Relaxed structures from a DFT study of K on Ti's site in TiO2 (I41/amd)

They can include metastable forms and reference structures, such as a clean host or a free molecule. Learned potentials proposed many of the starting structures, and made any amorphous part.

A periodic cell (KO48Ti23, charge -3), relaxed in r2SCAN:
72
Lattice="0 0 9.58 -7.5551 7.5551 0 -9.4438 -1.8888 4.79" pbc="T T T"
Ti -7.54 6.564 1.123
Ti -3.82 2.853 1.272
O -9.435 6.596 1.567
O -5.699 2.843 1.651
O -7.53 6.725 3.143
O -7.599 2.885 3.173
O -11.335 6.678 3.179
O -3.901 2.833 3.333
Ti -9.464 2.79 3.517
Ti -9.418 6.636 3.543
Ti -5.654 -0.938 3.596
Ti -5.694 2.807 3.641
O -9.403 4.848 3.851
O -5.76 0.921 4.037
O -1.945 0.989 4.016
O -13.222 4.72 4.002
O -5.743 4.728 4.007
O -9.405 -1.175 5.346
O -9.586 3.064 5.345
O -9.466 6.645 5.535
O -5.634 -0.954 5.584
O -13.266 2.85 5.584
O -5.658 2.823 5.615
Ti -9.463 4.767 5.909
K -9.43 0.947 5.986
Ti -1.877 0.961 5.984
Ti -13.222 4.724 5.989
Ti -5.676 4.713 5.984
Ti -5.616 0.929 6.064
O -3.742 0.944 6.441
O -15.1 4.686 6.39
O -7.572 4.709 6.351
O -11.351 4.789 6.397
O -7.317 0.909 6.635
O -11.555 1.011 6.622
O -1.841 0.871 7.947
O -9.463 4.61 7.931
O -5.659 4.638 7.961
O -13.221 4.718 7.974
O -5.526 0.934 8.127
Ti -7.578 4.684 8.331
O -9.437 0.95 8.411
Ti -3.741 0.966 8.437
Ti -15.119 4.712 8.381
Ti -11.322 4.732 8.38
Ti -7.59 0.928 8.464
Ti -11.3 0.958 8.453
O -7.548 6.475 8.639
O -7.468 -0.978 8.82
O -7.486 2.787 8.821
O -11.412 2.866 8.814
O -3.667 2.855 8.834
O -11.249 6.602 8.806
O -7.546 4.688 10.328
O -3.775 0.958 10.415
O -15.087 4.695 10.373
O -11.367 4.749 10.371
O -7.487 0.92 10.491
O -11.395 0.969 10.48
Ti -7.539 -0.959 10.781
Ti -7.568 2.821 10.783
Ti -11.352 2.853 10.775
Ti -11.324 6.619 10.779
O -9.421 -1.013 11.065
O -9.469 2.896 11.072
O -5.639 -0.968 11.186
O -13.251 2.858 11.18
O -7.522 -1.026 12.741
O -11.367 2.923 12.731
Ti -9.43 -0.919 13.097
O -9.452 0.939 13.142
Ti -13.233 2.823 13.172

A periodic cell (KO48Ti23, charge -1), relaxed in r2SCAN:
72
Lattice="0 0 9.58 -7.5551 7.5551 0 -9.4438 -1.8888 4.79" pbc="T T T"
Ti -3.769 2.891 1.286
Ti -7.537 6.268 1.493
O -5.689 2.89 1.673
O -9.354 6.746 1.683
O -7.581 2.917 3.22
O -11.332 6.672 3.21
O -3.851 2.758 3.294
O -7.537 6.519 3.357
Ti -5.667 -0.916 3.598
Ti -5.668 2.82 3.647
Ti -9.434 2.755 3.737
Ti -9.484 6.641 3.726
O -9.39 0.902 3.764
O -5.76 0.945 4.037
O -1.908 1.013 3.976
O -5.591 4.732 4.039
O -13.213 4.761 4.02
O -9.513 4.765 3.983
O -5.693 -0.934 5.586
O -5.666 2.845 5.642
O -13.36 2.9 5.606
O -9.417 2.866 5.565
O -9.469 6.644 5.616
Ti -1.995 1.024 5.907
Ti -9.485 4.645 5.943
Ti -5.596 4.714 6.011
Ti -13.217 4.754 6.015
K -9.631 -0.105 6.105
Ti -5.735 0.949 6.062
O -3.802 0.949 6.397
O -11.35 4.746 6.407
O -7.548 4.737 6.372
O -7.504 0.938 6.506
O -15.129 4.785 6.507
O -11.484 1.271 6.557
O -1.878 1.01 7.898
O -9.457 4.62 7.973
O -5.657 4.679 7.99
O -13.187 4.788 8.01
O -5.609 0.961 8.053
Ti -7.657 0.967 8.347
Ti -7.555 4.583 8.257
O -7.611 6.592 8.286
O -9.474 0.995 8.36
Ti -3.784 1.011 8.396
Ti -11.327 1.097 8.411
Ti -11.284 4.783 8.428
Ti -15.022 4.725 8.47
O -7.521 -0.935 8.765
O -7.503 2.82 8.808
O -3.734 2.88 8.836
O -11.241 6.661 8.822
O -11.442 2.93 8.879
O -7.408 7.387 9.494
O -7.57 4.679 10.317
O -7.438 0.954 10.428
O -3.676 1.005 10.406
O -15.064 4.735 10.413
O -11.214 4.797 10.422
O -11.444 1.019 10.452
Ti -7.42 -0.924 10.71
Ti -7.553 2.747 10.846
Ti -11.248 6.676 10.802
O -9.421 -0.85 10.927
Ti -11.272 2.884 10.856
O -5.575 -0.914 11.145
O -9.431 2.825 11.169
O -13.208 2.939 11.236
O -7.509 -0.959 12.645
Ti -9.444 -0.783 12.756
O -11.328 2.857 12.821
Ti -13.21 2.859 13.216

A periodic cell (KO48Ti23, charge +1, atomic moments summing to 1.7 μB), relaxed in r2SCAN:
72
Lattice="0 0 9.58 -7.5551 7.5551 0 -9.4438 -1.8888 4.79" pbc="T T T"
Ti -4.033 2.76 1.164
Ti -7.489 6.492 1.242
O -5.753 2.733 1.645
O -9.378 6.825 1.572
O -2.631 2.042 2.182
O -7.54 3.033 3.094
O -11.286 6.747 3.132
O -7.512 6.566 3.208
O -3.873 3.133 3.358
Ti -5.588 -0.977 3.577
O -9.299 1.007 3.582
Ti -9.328 2.952 3.577
Ti -9.406 6.683 3.592
Ti -5.77 2.838 3.682
O -9.547 4.837 3.93
O -5.69 0.946 3.967
O -13.136 4.694 4.012
O -5.666 4.725 4.065
O -1.684 0.943 4.175
O -8.987 3.019 5.427
O -5.551 -0.986 5.567
K -10.603 1.334 5.612
O -13.132 2.749 5.606
O -5.855 2.811 5.633
O -9.521 6.621 5.618
O -8.765 -0.638 5.68
Ti -5.533 0.9 5.94
Ti -13.143 4.669 6
Ti -9.378 4.722 5.964
Ti -5.661 4.718 6.035
Ti -1.803 0.882 6.074
O -7.884 0.207 6.207
O -3.771 0.99 6.349
O -11.261 4.534 6.396
O -15.041 4.67 6.4
O -7.503 4.984 6.456
O -5.884 0.925 7.76
O -9.547 1.044 8.027
O -13.168 4.726 7.971
O -9.395 4.742 7.988
O -5.648 4.734 8.035
O -1.886 0.986 8.058
Ti -3.788 0.911 8.332
Ti -7.766 0.91 8.4
Ti -15.055 4.701 8.384
Ti -11.273 4.695 8.39
Ti -7.536 4.835 8.391
Ti -11.314 0.932 8.584
O -11.275 6.597 8.705
O -7.578 -0.973 8.784
O -3.798 2.806 8.79
O -7.56 2.871 8.758
O -11.309 2.847 8.858
O -7.524 6.758 8.953
O -4.124 0.881 10.192
O -7.634 0.92 10.316
O -15 4.711 10.371
O -7.529 4.737 10.398
O -11.296 4.767 10.388
O -11.339 0.953 10.498
Ti -7.63 2.794 10.677
Ti -11.27 6.638 10.735
Ti -7.443 -1.01 10.751
Ti -11.319 2.864 10.834
O -9.436 2.926 11.104
O -9.38 -1.023 11.195
O -5.613 -0.992 11.166
O -13.218 2.819 11.215
O -7.453 -1.003 12.732
O -11.294 2.808 12.811
Ti -9.303 -0.76 13.069
Ti -13.186 2.818 13.175

A periodic cell (KO48Ti23, charge +3), relaxed in r2SCAN:
72
Lattice="0 0 9.58 -7.5551 7.5551 0 -9.4438 -1.8888 4.79" pbc="T T T"
Ti -4.159 2.912 0.932
Ti -7.578 6.406 1.236
O -9.345 6.831 1.56
O -5.773 2.752 1.66
O -11.249 6.688 3.112
O -7.616 2.822 3.206
O -7.473 6.56 3.169
Ti -5.564 -0.894 3.527
O -3.75 2.785 3.529
Ti -9.399 6.575 3.643
Ti -9.486 2.649 3.741
Ti -5.83 2.828 3.667
O -9.387 0.788 3.766
O -13.112 4.782 3.924
O -5.754 0.939 3.987
O -1.776 0.978 4.019
O -9.431 4.725 3.971
O -5.695 4.711 3.997
O -5.387 -0.95 5.507
O -13.51 2.924 5.496
O -9.448 2.788 5.57
O -5.806 2.806 5.611
O -9.504 6.591 5.567
O -8.089 -0.883 5.784
K -10.517 0.103 5.898
Ti -9.423 4.596 5.915
Ti -13.064 4.767 5.921
Ti -5.568 0.897 5.964
Ti -1.878 0.869 5.955
Ti -5.679 4.694 5.98
O -3.76 1.005 6.319
O -15.104 5.25 6.276
O -7.536 0.222 6.369
O -11.3 4.6 6.396
O -7.568 4.777 6.398
O -12.356 1.241 7.156
O -1.886 0.897 7.936
O -5.744 1.034 7.852
O -13.251 4.653 7.872
O -5.713 4.847 7.947
O -9.454 4.813 8
O -9.451 1.023 8.075
Ti -3.765 0.948 8.294
Ti -7.586 4.745 8.345
Ti -7.665 0.958 8.401
Ti -11.314 4.736 8.398
Ti -15.057 4.739 8.465
Ti -11.152 1.016 8.73
O -3.898 2.89 8.664
O -11.428 6.655 8.736
O -7.488 -0.938 8.774
O -7.57 2.89 8.785
O -11.313 2.915 8.93
O -7.544 6.77 8.969
O -7.637 0.947 10.33
O -3.661 1.059 10.268
O -14.998 4.72 10.352
O -7.468 4.692 10.417
O -11.295 4.833 10.41
O -11.246 0.982 10.565
Ti -7.397 -0.951 10.71
Ti -11.257 6.71 10.724
Ti -7.705 2.784 10.788
Ti -11.331 2.957 10.88
O -9.386 -1.042 11.036
O -5.571 -0.762 11.107
O -13.24 2.849 11.162
O -9.468 2.921 11.203
O -7.451 -1.053 12.642
O -11.36 2.806 12.842
Ti -9.333 -0.951 12.86
Ti -13.263 2.945 13.108

A periodic cell (KO48Ti23, atomic moments summing to 0.9 μB), relaxed in r2SCAN:
72
Lattice="0 0 9.58 -7.5551 7.5551 0 -9.4438 -1.8888 4.79" pbc="T T T"
Ti -3.772 2.895 1.288
Ti -7.535 6.182 1.579
O -5.693 2.874 1.676
O -9.31 6.782 1.669
O -7.576 2.952 3.217
O -11.319 6.679 3.205
O -3.838 2.744 3.291
O -7.536 6.412 3.415
Ti -5.657 -0.921 3.607
Ti -5.656 2.801 3.644
Ti -9.438 2.825 3.74
Ti -9.488 6.664 3.742
O -9.357 0.954 3.776
O -5.778 0.936 4.032
O -1.897 1.006 3.982
O -5.545 4.717 4.042
O -13.191 4.761 4.029
O -9.541 4.771 3.996
O -5.669 -0.936 5.588
O -5.665 2.833 5.645
O -13.385 2.909 5.616
O -9.429 2.879 5.573
O -9.455 6.665 5.623
Ti -2.001 1.046 5.917
Ti -9.479 4.661 5.949
Ti -5.6 4.699 6.003
Ti -13.208 4.758 6.021
K -9.66 -0.173 6.085
Ti -5.737 0.942 6.068
O -3.798 0.958 6.412
O -11.346 4.738 6.422
O -7.544 4.68 6.358
O -7.514 0.894 6.493
O -11.478 1.277 6.546
O -15.181 4.845 6.484
O -1.852 0.991 7.921
O -9.423 4.714 7.988
O -13.193 4.787 8.007
O -5.683 4.751 8.007
O -5.612 0.94 8.053
Ti -7.542 4.449 8.239
O -7.59 6.589 8.247
Ti -7.661 0.899 8.33
O -9.474 0.955 8.342
Ti -3.79 1.016 8.401
Ti -11.321 1.105 8.399
Ti -11.286 4.794 8.432
Ti -15.018 4.704 8.487
O -7.522 -0.967 8.784
O -7.501 2.75 8.791
O -3.75 2.886 8.833
O -11.245 6.668 8.83
O -11.398 2.94 8.87
O -7.468 7.262 9.383
O -7.571 4.649 10.28
O -7.436 0.934 10.436
O -11.462 1.03 10.445
O -3.674 1.008 10.409
O -15.091 4.727 10.417
O -11.214 4.804 10.426
Ti -7.409 -0.936 10.727
Ti -11.244 6.686 10.803
O -9.423 -0.775 10.912
Ti -7.558 2.72 10.863
Ti -11.278 2.888 10.855
O -5.575 -0.918 11.161
O -9.435 2.824 11.168
O -13.218 2.935 11.248
O -7.527 -1.01 12.674
Ti -9.434 -0.667 12.714
O -11.33 2.854 12.826
Ti -13.203 2.866 13.22

A periodic cell (KO48Ti23, charge +2, atomic moments summing to 0.9 μB), relaxed in r2SCAN:
72
Lattice="0 0 9.58 -7.5551 7.5551 0 -9.4438 -1.8888 4.79" pbc="T T T"
Ti -4.172 2.887 0.909
Ti -7.476 6.427 1.251
O -9.319 6.897 1.584
O -5.772 2.832 1.664
O -11.249 6.676 3.132
O -7.609 2.835 3.198
O -7.494 6.558 3.213
Ti -5.565 -0.925 3.535
O -3.778 2.67 3.59
Ti -9.377 6.595 3.634
O -9.401 0.838 3.696
Ti -9.472 2.697 3.725
Ti -5.833 2.827 3.698
O -13.137 4.762 3.941
O -5.745 0.923 3.981
O -1.762 0.965 4.041
O -9.435 4.729 3.975
O -5.648 4.699 4.001
O -5.511 -0.973 5.536
O -13.264 2.849 5.461
O -9.466 2.797 5.56
O -5.823 2.807 5.622
O -9.495 6.595 5.578
O -8.295 -0.561 5.715
K -10.633 0.272 5.814
Ti -5.566 0.891 5.946
Ti -9.446 4.609 5.924
Ti -1.847 0.862 5.983
Ti -13.151 4.724 5.964
Ti -5.683 4.734 5.984
O -7.634 0.424 6.292
O -3.759 0.981 6.313
O -11.306 4.638 6.417
O -15.049 4.699 6.384
O -7.565 4.78 6.395
O -12.449 1.24 7.231
O -5.764 0.965 7.828
O -1.88 0.913 7.953
O -13.174 4.704 7.953
O -9.427 4.814 7.991
O -5.699 4.857 7.96
O -9.476 1.012 8.074
Ti -3.767 0.935 8.277
Ti -7.683 0.955 8.396
Ti -15.043 4.706 8.368
Ti -11.297 4.748 8.4
Ti -7.578 4.768 8.355
O -3.943 2.858 8.622
O -7.505 -0.951 8.734
Ti -11.173 0.996 8.739
O -7.546 2.889 8.773
O -11.373 6.66 8.761
O -11.302 2.908 8.926
O -7.511 6.793 8.981
O -7.612 0.941 10.322
O -3.683 1.063 10.276
O -15.004 4.716 10.339
O -7.585 4.702 10.394
O -11.238 4.832 10.431
O -11.252 0.974 10.573
Ti -7.377 -0.978 10.68
Ti -11.199 6.706 10.749
Ti -7.698 2.788 10.767
Ti -11.326 2.96 10.863
O -9.373 -1.045 11.065
O -5.553 -0.803 11.103
O -13.231 2.851 11.147
O -9.461 2.891 11.185
O -7.43 -1.044 12.625
O -11.347 2.814 12.822
Ti -9.281 -0.918 12.895
Ti -13.237 2.932 13.093

A periodic cell (KO48Ti23, charge +1), relaxed in r2SCAN:
72
Lattice="0 0 9.58 -7.5551 7.5551 0 -9.4438 -1.8888 4.79" pbc="T T T"
Ti -3.79 2.818 1.244
Ti -7.693 6.209 1.416
O -9.422 7.157 1.494
O -5.711 2.732 1.646
O -8.935 5.099 2.618
O -7.694 2.622 3.132
Ti -9.37 3.462 3.16
O -11.271 6.438 3.163
O -7.531 6.944 3.229
O -3.909 2.952 3.267
Ti -9.476 6.856 3.484
Ti -5.636 -1.058 3.595
Ti -5.738 2.753 3.594
O -5.646 0.848 3.979
O -2.185 1.022 4.021
O -13.19 4.642 4.021
O -5.924 4.647 4.03
O -9.264 0.316 4.685
O -9.545 3.995 4.878
O -9.343 6.71 5.45
O -5.671 -1.048 5.576
O -5.814 2.725 5.604
O -13.169 2.79 5.588
O -8.623 -0.336 5.836
Ti -5.58 0.822 5.954
Ti -1.875 1.058 6.046
Ti -13.284 4.635 6.033
Ti -5.716 4.603 6.023
Ti -9.48 5.117 6.25
O -7.61 0.536 6.39
O -3.775 0.833 6.378
K -9.459 2.184 6.363
O -15.184 4.58 6.427
O -11.472 0.78 6.501
O -7.587 4.723 6.512
O -11.363 4.827 6.504
O -5.726 0.97 7.878
O -1.889 0.961 7.973
O -13.276 4.567 8.004
O -5.651 4.675 8.014
O -9.449 4.752 8.139
Ti -11.394 0.929 8.327
O -9.481 0.719 8.386
Ti -3.889 0.966 8.379
Ti -15.157 4.624 8.413
Ti -7.498 4.558 8.444
Ti -11.405 4.712 8.438
Ti -7.709 0.718 8.458
O -7.593 2.7 8.708
O -11.319 2.82 8.736
O -3.731 2.827 8.776
O -11.362 6.623 8.779
O -7.346 -1.08 8.853
O -7.597 6.61 9.062
O -4 0.946 10.329
O -7.505 0.782 10.399
O -11.408 0.944 10.437
O -7.389 4.513 10.356
O -15.127 4.603 10.416
O -11.328 4.737 10.389
Ti -7.531 2.594 10.725
Ti -11.359 2.819 10.717
Ti -11.285 6.662 10.73
Ti -7.455 -1.114 10.816
O -9.445 2.773 10.903
O -9.419 -0.996 11.198
O -5.619 -1.009 11.212
O -13.257 2.758 11.165
O -11.256 2.887 12.665
O -7.517 -1.144 12.772
Ti -9.425 -1.167 13.098
Ti -13.149 2.792 13.135

A periodic cell (KO48Ti23, charge +3), relaxed in HSE06:
72
Lattice="0 0 9.58 -7.5551 7.5551 0 -9.4438 -1.8888 4.79" pbc="T T T"
Ti -4.164 2.92 0.934
Ti -7.6 6.398 1.216
O -9.348 6.825 1.564
O -5.77 2.798 1.658
O -7.461 6.552 3.146
O -11.242 6.678 3.099
O -7.612 2.807 3.201
Ti -5.557 -0.897 3.527
O -3.738 2.76 3.516
Ti -9.393 6.581 3.638
O -9.402 0.801 3.748
Ti -9.488 2.649 3.72
Ti -5.844 2.821 3.676
O -13.133 4.779 3.926
O -5.734 0.932 3.993
O -1.773 0.973 4.044
O -9.409 4.746 3.979
O -5.688 4.698 4.017
O -5.368 -0.952 5.484
O -9.487 2.816 5.527
O -13.48 2.935 5.483
O -5.797 2.798 5.599
O -9.491 6.6 5.556
O -8.068 -0.89 5.823
K -10.475 0.173 5.91
Ti -9.42 4.602 5.899
Ti -13.051 4.774 5.921
Ti -5.561 0.873 5.972
Ti -1.887 0.86 5.962
Ti -5.675 4.676 5.983
O -3.761 0.984 6.334
O -15.127 5.337 6.262
O -7.493 0.169 6.413
O -11.305 4.626 6.397
O -7.577 4.74 6.407
O -12.378 1.223 7.169
O -5.733 1.036 7.844
O -13.273 4.667 7.848
O -1.894 0.91 7.929
O -5.715 4.828 7.936
O -9.456 4.796 7.988
O -9.442 1.01 8.122
Ti -3.764 0.95 8.305
Ti -7.589 4.71 8.336
Ti -7.667 0.924 8.414
Ti -11.307 4.737 8.396
Ti -15.071 4.734 8.484
Ti -11.162 1.011 8.739
O -3.877 2.897 8.687
O -11.405 6.655 8.744
O -7.496 -0.951 8.812
O -7.573 2.882 8.795
O -11.323 2.919 8.924
O -7.548 6.783 8.977
O -7.597 0.947 10.329
O -3.691 1.055 10.264
O -15.031 4.718 10.345
O -7.503 4.693 10.401
O -11.289 4.835 10.387
O -11.272 0.989 10.544
Ti -7.394 -0.952 10.73
Ti -11.261 6.711 10.722
Ti -7.707 2.776 10.78
Ti -11.339 2.969 10.865
O -9.393 -1.027 11.066
O -5.569 -0.805 11.115
O -13.246 2.867 11.17
O -9.466 2.905 11.188
O -7.452 -1.027 12.641
O -11.354 2.832 12.808
Ti -9.336 -0.935 12.863
Ti -13.264 2.953 13.107

A periodic cell (KO48Ti23, charge +2, net moment 1 μB), relaxed in HSE06:
72
Lattice="0 0 9.58 -7.5551 7.5551 0 -9.4438 -1.8888 4.79" pbc="T T T"
Ti -4.176 2.888 0.912
Ti -7.481 6.395 1.239
O -9.331 6.848 1.595
O -5.77 2.839 1.653
O -11.257 6.669 3.125
O -7.607 2.82 3.195
O -7.502 6.574 3.196
Ti -5.57 -0.921 3.539
O -3.772 2.686 3.573
Ti -9.378 6.601 3.629
O -9.422 0.846 3.688
Ti -9.48 2.702 3.704
Ti -5.838 2.822 3.705
O -13.162 4.764 3.95
O -5.726 0.92 3.993
O -5.666 4.697 4.014
O -9.428 4.751 3.986
O -1.773 0.973 4.057
O -5.52 -0.979 5.529
O -9.494 2.831 5.515
O -13.262 2.852 5.454
O -5.794 2.804 5.6
O -9.474 6.605 5.569
O -8.26 -0.501 5.746
K -10.616 0.274 5.829
Ti -9.452 4.621 5.917
Ti -5.537 0.883 5.958
Ti -1.841 0.852 5.984
Ti -13.161 4.724 5.968
Ti -5.682 4.727 5.984
O -7.605 0.454 6.31
O -3.748 0.955 6.331
O -15.056 4.681 6.397
O -11.312 4.653 6.419
O -7.566 4.747 6.403
O -12.454 1.221 7.229
O -5.745 0.969 7.819
O -1.884 0.924 7.941
O -13.182 4.716 7.946
O -5.707 4.834 7.946
O -9.428 4.803 7.984
O -9.462 1.003 8.13
Ti -3.748 0.933 8.293
Ti -7.587 4.74 8.343
Ti -7.676 0.945 8.415
Ti -15.057 4.704 8.361
Ti -11.302 4.754 8.389
O -3.928 2.86 8.645
Ti -11.177 1.004 8.745
O -7.503 -0.958 8.752
O -7.556 2.88 8.784
O -11.354 6.66 8.77
O -11.307 2.919 8.923
O -7.513 6.807 9.002
O -7.582 0.938 10.316
O -3.69 1.054 10.274
O -15.025 4.708 10.33
O -7.579 4.689 10.38
O -11.251 4.832 10.41
O -11.269 0.982 10.548
Ti -7.365 -0.998 10.68
Ti -7.704 2.774 10.765
Ti -11.333 2.97 10.846
Ti -11.201 6.696 10.753
O -9.371 -1.03 11.083
O -5.557 -0.837 11.11
O -13.233 2.869 11.162
O -9.457 2.893 11.171
O -7.433 -1.021 12.616
O -11.349 2.838 12.793
Ti -9.281 -0.902 12.888
Ti -13.241 2.941 13.1

A periodic cell (KO48Ti23, charge +1, net moment 2 μB), relaxed in HSE06:
72
Lattice="0 0 9.58 -7.5551 7.5551 0 -9.4438 -1.8888 4.79" pbc="T T T"
Ti -4.052 2.777 1.152
Ti -7.488 6.459 1.228
O -5.753 2.734 1.644
O -9.384 6.789 1.578
O -2.657 2.132 2.192
O -7.553 2.985 3.11
O -11.292 6.719 3.123
O -7.513 6.609 3.186
O -3.896 3.152 3.374
Ti -5.59 -0.969 3.585
O -9.32 0.996 3.582
Ti -9.334 2.973 3.569
Ti -9.404 6.689 3.574
Ti -5.77 2.833 3.694
O -9.512 4.861 3.924
O -5.673 0.946 3.985
O -13.159 4.699 4.019
O -5.706 4.731 4.078
O -1.749 0.954 4.167
O -9.057 3.045 5.407
O -5.554 -0.989 5.552
K -10.565 1.295 5.617
O -13.129 2.761 5.59
O -5.8 2.811 5.617
O -9.467 6.628 5.601
O -8.769 -0.652 5.68
Ti -5.491 0.892 5.954
Ti -13.149 4.671 6
Ti -9.382 4.733 5.965
Ti -5.656 4.717 6.033
Ti -1.784 0.875 6.052
O -7.922 0.17 6.198
O -3.749 0.956 6.367
O -15.04 4.647 6.413
O -11.267 4.581 6.405
O -7.499 4.921 6.468
O -5.895 0.929 7.731
O -1.881 0.979 8.034
O -13.173 4.724 7.962
O -5.65 4.729 8.023
O -9.396 4.751 7.979
O -9.542 1.024 8.093
Ti -3.744 0.912 8.346
Ti -7.769 0.891 8.416
Ti -15.066 4.696 8.375
Ti -11.278 4.706 8.385
Ti -7.538 4.82 8.388
Ti -11.318 0.949 8.603
O -11.277 6.6 8.717
O -7.563 -0.985 8.801
O -3.793 2.813 8.794
O -7.574 2.862 8.783
O -11.305 2.861 8.866
O -7.522 6.738 8.964
O -4.062 0.882 10.193
O -7.616 0.915 10.303
O -15.012 4.71 10.372
O -7.525 4.72 10.397
O -11.307 4.773 10.374
O -11.356 0.965 10.487
Ti -7.641 2.776 10.677
Ti -11.27 6.63 10.741
Ti -7.427 -1.027 10.752
Ti -11.325 2.875 10.83
O -9.436 2.924 11.108
O -9.378 -1.006 11.195
O -5.615 -0.983 11.169
O -13.217 2.836 11.227
O -7.446 -0.985 12.72
O -11.295 2.832 12.794
Ti -9.29 -0.741 13.054
Ti -13.185 2.832 13.175

A periodic cell (KO48Ti23, charge -1), relaxed in HSE06:
72
Lattice="0 0 9.58 -7.5551 7.5551 0 -9.4438 -1.8888 4.79" pbc="T T T"
Ti -3.778 2.884 1.289
Ti -7.541 6.264 1.494
O -5.698 2.885 1.684
O -9.365 6.724 1.685
O -7.587 2.897 3.208
O -11.335 6.668 3.202
O -3.864 2.782 3.292
O -7.537 6.532 3.336
Ti -5.667 -0.914 3.609
Ti -5.661 2.82 3.649
O -9.396 0.908 3.739
Ti -9.442 2.762 3.712
Ti -9.491 6.642 3.715
O -1.911 1.012 3.993
O -13.211 4.759 4.033
O -9.503 4.774 3.987
O -5.746 0.943 4.051
O -5.611 4.734 4.056
O -9.44 2.896 5.527
O -5.699 -0.936 5.584
O -5.664 2.847 5.632
O -13.334 2.898 5.596
O -9.474 6.657 5.591
Ti -1.997 1.028 5.916
Ti -9.486 4.655 5.933
Ti -13.212 4.75 6.015
Ti -5.595 4.71 6.012
K -9.598 -0.07 6.087
Ti -5.72 0.952 6.067
O -3.792 0.954 6.406
O -7.551 4.723 6.388
O -11.351 4.751 6.413
O -7.468 0.949 6.541
O -15.127 4.763 6.515
O -11.504 1.216 6.578
O -1.875 1.013 7.887
O -5.582 0.968 8.049
O -9.46 4.636 7.958
O -5.659 4.682 7.982
O -13.187 4.775 8.004
O -9.466 0.99 8.347
Ti -7.557 4.583 8.252
O -7.608 6.599 8.323
Ti -7.66 0.973 8.363
Ti -3.782 1.014 8.402
Ti -11.317 1.089 8.421
Ti -11.283 4.782 8.424
Ti -15.021 4.725 8.467
O -7.512 -0.935 8.784
O -7.513 2.828 8.815
O -3.733 2.883 8.848
O -11.242 6.657 8.832
O -11.413 2.922 8.874
O -7.424 7.384 9.495
O -7.566 4.68 10.327
O -11.441 1.022 10.439
O -7.445 0.957 10.426
O -3.692 0.999 10.398
O -15.058 4.736 10.4
O -11.243 4.793 10.403
Ti -7.412 -0.93 10.721
Ti -11.275 2.879 10.846
Ti -11.254 6.67 10.797
O -9.417 -0.854 10.949
Ti -7.557 2.738 10.855
O -5.577 -0.913 11.16
O -9.439 2.839 11.162
O -13.214 2.925 11.243
O -7.5 -0.957 12.643
Ti -9.445 -0.777 12.753
O -11.333 2.86 12.801
Ti -13.212 2.854 13.214

A periodic cell (KO48Ti23, charge -3), relaxed in HSE06:
72
Lattice="0 0 9.58 -7.5551 7.5551 0 -9.4438 -1.8888 4.79" pbc="T T T"
Ti -7.54 6.562 1.118
Ti -3.819 2.849 1.277
O -9.438 6.607 1.576
O -5.701 2.846 1.656
O -7.529 6.716 3.131
O -7.6 2.872 3.162
O -11.341 6.668 3.169
O -3.916 2.826 3.328
Ti -9.462 2.783 3.514
Ti -9.419 6.632 3.543
Ti -5.658 -0.934 3.597
Ti -5.689 2.809 3.641
O -9.398 4.865 3.857
O -5.753 0.92 4.05
O -1.932 0.989 4.028
O -13.22 4.721 4.013
O -5.735 4.733 4.019
O -9.399 -1.196 5.33
O -9.583 3.086 5.327
O -9.465 6.646 5.53
O -5.639 -0.957 5.576
O -5.665 2.827 5.606
O -13.263 2.851 5.576
Ti -9.459 4.767 5.905
K -9.428 0.947 5.986
Ti -1.877 0.957 5.984
Ti -13.221 4.723 5.99
Ti -5.671 4.716 5.984
Ti -5.613 0.93 6.068
O -3.739 0.945 6.445
O -15.096 4.689 6.399
O -7.567 4.705 6.36
O -11.353 4.787 6.406
O -11.576 1.01 6.639
O -7.295 0.908 6.651
O -1.842 0.884 7.939
O -9.466 4.614 7.921
O -5.656 4.644 7.95
O -13.223 4.716 7.965
O -5.513 0.938 8.122
Ti -7.579 4.693 8.332
O -9.438 0.944 8.414
Ti -3.75 0.966 8.436
Ti -15.123 4.715 8.379
Ti -11.322 4.73 8.377
Ti -7.6 0.933 8.466
Ti -11.29 0.955 8.455
O -7.554 6.462 8.644
O -7.478 -0.975 8.83
O -7.496 2.788 8.83
O -11.398 2.864 8.824
O -3.672 2.858 8.844
O -11.252 6.598 8.817
O -7.55 4.686 10.323
O -3.775 0.951 10.405
O -15.093 4.697 10.361
O -11.365 4.744 10.36
O -7.493 0.921 10.478
O -11.396 0.968 10.469
Ti -7.542 -0.957 10.78
Ti -11.348 2.848 10.774
Ti -7.565 2.823 10.783
Ti -11.326 6.613 10.78
O -9.42 -1.007 11.079
O -9.467 2.897 11.083
O -5.642 -0.965 11.197
O -13.247 2.858 11.191
O -7.525 -1.016 12.729
O -11.367 2.907 12.72
Ti -9.435 -0.907 13.094
O -9.448 0.942 13.14
Ti -13.231 2.823 13.175
